Crystal record: Sr5CaSeTe5 (Cm)

Sr5CaSeTe5 was built from Sr6SeTe5 (C2/m) by replacing 16.7% of the Sr by Ca in an ordered pattern.

HSE06: hybrid DFT (VASP), gave the structure
r2SCAN: meta-GGA DFT (VASP), relaxed for itself
PET-MAD-S 1.6+D3(BJ): machine-learned potential, relaxed for itself

Computing times, on virtual CPUs of a shared Intel Xeon server
Method | k-points | One run
HSE06 (VASP) | 2×2×2 | 6.4 min on 6 CPUs
r2SCAN (VASP) | 4×4×3 | 5.5 min on 2 CPUs
TASK (VASP) | 4×4×3 | 5.4 min on 2 CPUs
revPBE0 (VASP) | 2×2×2 | 3.1 min on 8 CPUs
PET-MAD-S 1.6+D3(BJ) | n/a | under 1 s on 1 CPU
One run is the wall time to compute the 12-atom cell from scratch, at fixed geometry with those k-points, plus any analysis of its bands, orbitals and charges, which differs between methods. Semilocal runs correct the energies, forces and stresses of HSE06 (VASP) for a coarse k-mesh, and a single run's time leaves them out.

Spin-orbit coupling is left out of the properties listed below, though the crystal holds Te. The HSE06 k-mesh is coarse, which can put its gap about 0.05 eV off.

The crystal is monoclinic, Cm (No. 8), with a = 8.065 Å, b = 13.954 Å, c = 8.061 Å, β = 109.6°. Its sites are Se 2a (0.495, 0, 0.504); Ca 2a (0.260, 0, 0.744); Sr 2a (0.741, 0, 0.254), 4b (0.242, 0.3392, 0.745), 4b (0.257, 0.1626, 0.256); Te 2a (0.006, 0, 0.996), 4b (0.494, 0.1656, 0.995), 4b (0.005, 0.1630, 0.504).

Property | HSE06 | r2SCAN | PET-MAD-S 1.6+D3(BJ)
Band gap (eV) | 2.50 | 2.16 | n/a
Formation energy (eV/atom) | −1.968 | −2.061 | −2.117
Volume per atom (Å³) | 35.60 | 35.79 | 34.82
Bulk modulus (GPa) | n/a | n/a | 39
Harmonic-mean hole mass (m_e) | n/a | 0.39 | n/a

In HSE06 the gap is indirect; the valence edge is mainly Te p; the conduction edge is mainly Sr d. revPBE0 typically makes a semiconductor's gap 0.6 eV too wide. The hybrid revPBE0 in the program VASP disagrees on the band gap, giving 3.22 eV.

At 0 K, PET-MAD-S 1.6+D3(BJ) finds no imaginary vibration at the zone centre. Its HSE06 energy of mixing from Sr6SeTe5 and Ca6SeTe5 in the C2/m structure is +6 meV/atom.